MoSeO6 (Pmn21)

This crystal was modelled from MoTeO6 (Pmn21; itself made from MoO3 by substitution) by replacing Te by Se.

rev-vdW-DF2: plane-wave DFT (VASP), gave the structure

Computing times, on virtual CPUs of a shared server
Method | k-points | One run
rev-vdW-DF2 (VASP) | 9×3×9 | 3 min on 8 CPUs
r2SCAN+rVV10 (VASP) | 9×3×9 | 6.2 min on 12 CPUs
One run is the wall time to compute the 16-atom cell from scratch, at fixed geometry with those k-points, plus any analysis of its bands, orbitals and charges, which differs between methods.

An atom moved by 1.6 Å as the cell relaxed, so its bonds may not be those that it was built with. The cell's proportions changed by 47% as it relaxed. A machine-learned potential finds that this structure, once disturbed, distorts and gains at least 36 meV per atom. The density of states is a broadened average over interpolated bands, and can be 20% or more from the value at the Fermi level itself. The orbitals' densities at the program's own Fermi level add up to more than the rev-vdW-DF2 density of states. Two such values in three are over 10% too low, and some by half.

Orthorhombic, Pmn21 (No. 31), with a = 3.307 Å, b = 17.439 Å, c = 3.999 Å
O 2a (0, 0.0318, 0.413), 2a (0, 0.5423, 0.333), 2a (0, 0.3617, 0.419), 2a (0, 0.8252, 0.882), 2a (0, 0.1362, 0.907), 2a (0, 0.7038, 0.406)
Mo 2a (0, 0.1279, 0.469)
Se 2a (0, 0.6275, 0.171)

Property | rev-vdW-DF2
Formation energy (eV/atom) | −1.115
Volume per atom (Å³) | 14.41
Density of states within 0.4 eV of E_F (states/eV per atom) | 0.18

It has no band gap in rev-vdW-DF2, and the states at the Fermi level are mainly O p.